Relaxed structures: In2Al4As3P3

Biaxial strain was applied to In2Al4As3P3 in the (0001) plane. Positive strain is tensile. Indices refer to the conventional cell of the ordered crystal (P3m1). The atoms and the rest of the lattice relaxed, so that the only stress is the imposed one.

In2Al4As3P3 (P3m1), relaxed in HSE06 (VASP):
{"group": "P3m1", "cell": {"a": 4.037, "c": 19.815}, "sites": [["Al", "1a", 0, 0, 0.0084], ["Al", "1b", "1/3", "2/3", 0.1641], ["Al", "1b", "1/3", "2/3", 0.6695], ["Al", "1c", "2/3", "1/3", 0.3203], ["As", "1a", 0, 0, 0.3609], ["As", "1b", "1/3", "2/3", 0.5464], ["As", "1c", "2/3", "1/3", 0.7097], ["In", "1a", 0, 0, 0.4934], ["In", "1c", "2/3", "1/3", 0.8427], ["P", "1a", 0, 0, 0.8895], ["P", "1b", "1/3", "2/3", 0.0445], ["P", "1c", "2/3", "1/3", 0.2006]]}

In2Al4As3P3 (P3m1), -1.5% biaxial strain in the (0001) plane, relaxed in HSE06 (VASP):
{"group": "P3m1", "cell": {"a": 3.977, "c": 19.975}, "sites": [["Al", "1a", 0, 0, 0.008], ["Al", "1b", "1/3", "2/3", 0.1637], ["Al", "1b", "1/3", "2/3", 0.669], ["Al", "1c", "2/3", "1/3", 0.3197], ["As", "1a", 0, 0, 0.3614], ["As", "1b", "1/3", "2/3", 0.5471], ["As", "1c", "2/3", "1/3", 0.7104], ["In", "1a", 0, 0, 0.4925], ["In", "1c", "2/3", "1/3", 0.8419], ["P", "1a", 0, 0, 0.8903], ["P", "1b", "1/3", "2/3", 0.0451], ["P", "1c", "2/3", "1/3", 0.201]]}

In2Al4As3P3 (P3m1), -1.5% biaxial strain in the (0001) plane, relaxed in PBEsol (VASP):
{"group": "P3m1", "cell": {"a": 3.976, "c": 19.963}, "sites": [["Al", "1a", 0, 0, 0.0081], ["Al", "1b", "1/3", "2/3", 0.1636], ["Al", "1b", "1/3", "2/3", 0.6692], ["Al", "1c", "2/3", "1/3", 0.3195], ["As", "1a", 0, 0, 0.3614], ["As", "1b", "1/3", "2/3", 0.5471], ["As", "1c", "2/3", "1/3", 0.7107], ["In", "1a", 0, 0, 0.4923], ["In", "1c", "2/3", "1/3", 0.8421], ["P", "1a", 0, 0, 0.8903], ["P", "1b", "1/3", "2/3", 0.0449], ["P", "1c", "2/3", "1/3", 0.2008]]}

In2Al4As3P3 (P3m1), -1.5% biaxial strain in the (0001) plane, relaxed in r2SCAN (VASP):
{"group": "P3m1", "cell": {"a": 3.979, "c": 19.987}, "sites": [["Al", "1a", 0, 0, 0.0081], ["Al", "1b", "1/3", "2/3", 0.1637], ["Al", "1b", "1/3", "2/3", 0.6691], ["Al", "1c", "2/3", "1/3", 0.3196], ["As", "1a", 0, 0, 0.3612], ["As", "1b", "1/3", "2/3", 0.5473], ["As", "1c", "2/3", "1/3", 0.7102], ["In", "1a", 0, 0, 0.4924], ["In", "1c", "2/3", "1/3", 0.8418], ["P", "1a", 0, 0, 0.8905], ["P", "1b", "1/3", "2/3", 0.0451], ["P", "1c", "2/3", "1/3", 0.201]]}

In2Al4As3P3 (P3m1), -0.75% biaxial strain in the (0001) plane, relaxed in HSE06 (VASP):
{"group": "P3m1", "cell": {"a": 4.007, "c": 19.895}, "sites": [["Al", "1a", 0, 0, 0.0082], ["Al", "1b", "1/3", "2/3", 0.1639], ["Al", "1b", "1/3", "2/3", 0.6692], ["Al", "1c", "2/3", "1/3", 0.32], ["As", "1a", 0, 0, 0.3611], ["As", "1b", "1/3", "2/3", 0.5467], ["As", "1c", "2/3", "1/3", 0.71], ["In", "1a", 0, 0, 0.493], ["In", "1c", "2/3", "1/3", 0.8423], ["P", "1a", 0, 0, 0.8899], ["P", "1b", "1/3", "2/3", 0.0448], ["P", "1c", "2/3", "1/3", 0.2008]]}

In2Al4As3P3 (P3m1), -0.75% biaxial strain in the (0001) plane, relaxed in PBEsol (VASP):
{"group": "P3m1", "cell": {"a": 4.006, "c": 19.876}, "sites": [["Al", "1a", 0, 0, 0.0083], ["Al", "1b", "1/3", "2/3", 0.1639], ["Al", "1b", "1/3", "2/3", 0.6695], ["Al", "1c", "2/3", "1/3", 0.3199], ["As", "1a", 0, 0, 0.3611], ["As", "1b", "1/3", "2/3", 0.5467], ["As", "1c", "2/3", "1/3", 0.7104], ["In", "1a", 0, 0, 0.4928], ["In", "1c", "2/3", "1/3", 0.8425], ["P", "1a", 0, 0, 0.8899], ["P", "1b", "1/3", "2/3", 0.0446], ["P", "1c", "2/3", "1/3", 0.2005]]}

In2Al4As3P3 (P3m1), -0.75% biaxial strain in the (0001) plane, relaxed in r2SCAN (VASP):
{"group": "P3m1", "cell": {"a": 4.009, "c": 19.907}, "sites": [["Al", "1a", 0, 0, 0.0082], ["Al", "1b", "1/3", "2/3", 0.1639], ["Al", "1b", "1/3", "2/3", 0.6693], ["Al", "1c", "2/3", "1/3", 0.3199], ["As", "1a", 0, 0, 0.3609], ["As", "1b", "1/3", "2/3", 0.547], ["As", "1c", "2/3", "1/3", 0.7099], ["In", "1a", 0, 0, 0.4929], ["In", "1c", "2/3", "1/3", 0.8422], ["P", "1a", 0, 0, 0.8901], ["P", "1b", "1/3", "2/3", 0.0448], ["P", "1c", "2/3", "1/3", 0.2008]]}

In2Al4As3P3 (P3m1), +0.75% biaxial strain in the (0001) plane, relaxed in HSE06 (VASP):
{"group": "P3m1", "cell": {"a": 4.068, "c": 19.752}, "sites": [["Al", "1a", 0, 0, 0.0085], ["Al", "1b", "1/3", "2/3", 0.1643], ["Al", "1b", "1/3", "2/3", 0.6697], ["Al", "1c", "2/3", "1/3", 0.3205], ["As", "1a", 0, 0, 0.3607], ["As", "1b", "1/3", "2/3", 0.5461], ["As", "1c", "2/3", "1/3", 0.7095], ["In", "1a", 0, 0, 0.4938], ["In", "1c", "2/3", "1/3", 0.843], ["P", "1a", 0, 0, 0.8892], ["P", "1b", "1/3", "2/3", 0.0443], ["P", "1c", "2/3", "1/3", 0.2004]]}

In2Al4As3P3 (P3m1), +0.75% biaxial strain in the (0001) plane, relaxed in PBEsol (VASP):
{"group": "P3m1", "cell": {"a": 4.067, "c": 19.707}, "sites": [["Al", "1a", 0, 0, 0.0087], ["Al", "1b", "1/3", "2/3", 0.1643], ["Al", "1b", "1/3", "2/3", 0.67], ["Al", "1c", "2/3", "1/3", 0.3205], ["As", "1a", 0, 0, 0.3606], ["As", "1b", "1/3", "2/3", 0.5461], ["As", "1c", "2/3", "1/3", 0.7097], ["In", "1a", 0, 0, 0.4937], ["In", "1c", "2/3", "1/3", 0.8433], ["P", "1a", 0, 0, 0.8892], ["P", "1b", "1/3", "2/3", 0.044], ["P", "1c", "2/3", "1/3", 0.2001]]}

In2Al4As3P3 (P3m1), +0.75% biaxial strain in the (0001) plane, relaxed in r2SCAN (VASP):
{"group": "P3m1", "cell": {"a": 4.07, "c": 19.754}, "sites": [["Al", "1a", 0, 0, 0.0085], ["Al", "1b", "1/3", "2/3", 0.1643], ["Al", "1b", "1/3", "2/3", 0.6698], ["Al", "1c", "2/3", "1/3", 0.3206], ["As", "1a", 0, 0, 0.3605], ["As", "1b", "1/3", "2/3", 0.5463], ["As", "1c", "2/3", "1/3", 0.7093], ["In", "1a", 0, 0, 0.4938], ["In", "1c", "2/3", "1/3", 0.8429], ["P", "1a", 0, 0, 0.8893], ["P", "1b", "1/3", "2/3", 0.0443], ["P", "1c", "2/3", "1/3", 0.2005]]}

In2Al4As3P3 (P3m1), +1.5% biaxial strain in the (0001) plane, relaxed in HSE06 (VASP):
{"group": "P3m1", "cell": {"a": 4.098, "c": 19.676}, "sites": [["Al", "1a", 0, 0, 0.0086], ["Al", "1b", "1/3", "2/3", 0.1645], ["Al", "1b", "1/3", "2/3", 0.6699], ["Al", "1c", "2/3", "1/3", 0.3208], ["As", "1a", 0, 0, 0.3605], ["As", "1b", "1/3", "2/3", 0.5457], ["As", "1c", "2/3", "1/3", 0.7092], ["In", "1a", 0, 0, 0.4943], ["In", "1c", "2/3", "1/3", 0.8434], ["P", "1a", 0, 0, 0.8888], ["P", "1b", "1/3", "2/3", 0.044], ["P", "1c", "2/3", "1/3", 0.2002]]}

In2Al4As3P3 (P3m1), +1.5% biaxial strain in the (0001) plane, relaxed in PBEsol (VASP):
{"group": "P3m1", "cell": {"a": 4.097, "c": 19.626}, "sites": [["Al", "1a", 0, 0, 0.0088], ["Al", "1b", "1/3", "2/3", 0.1646], ["Al", "1b", "1/3", "2/3", 0.6703], ["Al", "1c", "2/3", "1/3", 0.3208], ["As", "1a", 0, 0, 0.3603], ["As", "1b", "1/3", "2/3", 0.5457], ["As", "1c", "2/3", "1/3", 0.7094], ["In", "1a", 0, 0, 0.4941], ["In", "1c", "2/3", "1/3", 0.8436], ["P", "1a", 0, 0, 0.8888], ["P", "1b", "1/3", "2/3", 0.0437], ["P", "1c", "2/3", "1/3", 0.1999]]}

In2Al4As3P3 (P3m1), +1.5% biaxial strain in the (0001) plane, relaxed in r2SCAN (VASP):
{"group": "P3m1", "cell": {"a": 4.1, "c": 19.68}, "sites": [["Al", "1a", 0, 0, 0.0086], ["Al", "1b", "1/3", "2/3", 0.1645], ["Al", "1b", "1/3", "2/3", 0.67], ["Al", "1c", "2/3", "1/3", 0.3209], ["As", "1a", 0, 0, 0.3603], ["As", "1b", "1/3", "2/3", 0.546], ["As", "1c", "2/3", "1/3", 0.709], ["In", "1a", 0, 0, 0.4942], ["In", "1c", "2/3", "1/3", 0.8433], ["P", "1a", 0, 0, 0.889], ["P", "1b", "1/3", "2/3", 0.044], ["P", "1c", "2/3", "1/3", 0.2003]]}

In2Al4As3P3 (P3m1), +1.5% biaxial strain in the (0001) plane, other dimensions held, relaxed in HSE06 (VASP):
{"group": "P3m1", "cell": {"a": 4.098, "c": 19.819}, "sites": [["Al", "1a", 0, 0, 0.0084], ["Al", "1b", "1/3", "2/3", 0.1643], ["Al", "1b", "1/3", "2/3", 0.6697], ["Al", "1c", "2/3", "1/3", 0.3206], ["As", "1a", 0, 0, 0.3607], ["As", "1b", "1/3", "2/3", 0.5459], ["As", "1c", "2/3", "1/3", 0.7094], ["In", "1a", 0, 0, 0.4941], ["In", "1c", "2/3", "1/3", 0.8432], ["P", "1a", 0, 0, 0.889], ["P", "1b", "1/3", "2/3", 0.0442], ["P", "1c", "2/3", "1/3", 0.2005]]}

In2Al4As3P3 (P3m1), +1.5% biaxial strain in the (0001) plane, other dimensions held, relaxed in PBEsol (VASP):
{"group": "P3m1", "cell": {"a": 4.097, "c": 19.79}, "sites": [["Al", "1a", 0, 0, 0.0086], ["Al", "1b", "1/3", "2/3", 0.1643], ["Al", "1b", "1/3", "2/3", 0.67], ["Al", "1c", "2/3", "1/3", 0.3206], ["As", "1a", 0, 0, 0.3606], ["As", "1b", "1/3", "2/3", 0.5459], ["As", "1c", "2/3", "1/3", 0.7096], ["In", "1a", 0, 0, 0.4939], ["In", "1c", "2/3", "1/3", 0.8434], ["P", "1a", 0, 0, 0.889], ["P", "1b", "1/3", "2/3", 0.044], ["P", "1c", "2/3", "1/3", 0.2001]]}

In2Al4As3P3 (P3m1), +1.5% biaxial strain in the (0001) plane, other dimensions held, relaxed in r2SCAN (VASP):
{"group": "P3m1", "cell": {"a": 4.1, "c": 19.83}, "sites": [["Al", "1a", 0, 0, 0.0084], ["Al", "1b", "1/3", "2/3", 0.1643], ["Al", "1b", "1/3", "2/3", 0.6698], ["Al", "1c", "2/3", "1/3", 0.3207], ["As", "1a", 0, 0, 0.3605], ["As", "1b", "1/3", "2/3", 0.5461], ["As", "1c", "2/3", "1/3", 0.7092], ["In", "1a", 0, 0, 0.494], ["In", "1c", "2/3", "1/3", 0.8431], ["P", "1a", 0, 0, 0.8892], ["P", "1b", "1/3", "2/3", 0.0442], ["P", "1c", "2/3", "1/3", 0.2005]]}
